Computed properties of Ga6PNAs3Sb (Cm)

Ga6PNAs3Sb was modelled from Ga6P2As3Sb (Cm; itself made from GaP by substitution) by replacing 50% of the P by N in an ordered pattern.

Method
PBE: plane-wave DFT, gave the structure
PET-MAD-S 1.6: machine-learned potential, relaxed for itself

Computing times, on virtual CPUs of a shared Intel Xeon (Granite Rapids) server
Method | k-points | One run
PBE | 7×4×7 | 3.2 min on 2 CPUs
r2SCAN | 7×4×7 | 5.8 min on 1 CPU
HSE06 | 4×2×4 | 7.4 min on 2 CPUs
PET-MAD-S 1.6 | n/a | under 1 s on 1 CPU
One run is the wall time to compute the 12-atom cell from scratch, at fixed geometry with those k-points, plus any analysis of its bands, orbitals and charges, which differs between methods.

The density of states is a broadened average over interpolated bands, and can be 20% or more from the value at the Fermi level itself. The formation energy's elemental references include orthorhombic P.

Structure
The crystal is monoclinic (Cm). Its primitive cell in extended XYZ format, in Å:
12
Lattice="0 3.955 0 -1.8146 0 7.7263 8.5638 -1.9775 -0.0131" pbc="T T T"
N 3.641 0 2.937
P 2.777 0 6.762
Ga 6.455 1.977 7.681
Ga -0.788 0 3.832
Ga 2.655 1.977 2.718
Ga 5.087 0 1.508
Ga 1.497 1.977 6.404
Ga 4.376 0 4.834
As 5.794 1.977 5.308
As 0.636 1.977 4.146
As 6.545 1.977 1.689
Sb 1.367 1.977 0.392

Stability
At 0 K, PET-MAD-S 1.6 finds no imaginary vibration in a supercell of 24 atoms. Its PBE energy of mixing from Ga6P2As3Sb and Ga6N2As3Sb in the Cm structure is −6 meV/atom.

Properties
Property | PBE | PET-MAD-S 1.6
Formation energy (eV/atom) | −0.188 | −0.283
Volume per atom (Å³) | 21.80 | 21.03
Bulk modulus (GPa) | n/a | 72
Density of states within 0.4 eV of E_F (states/eV per atom) | 0.09 | n/a

It has no band gap in PBE, and the states at the Fermi level are mainly Sb p and Ga p.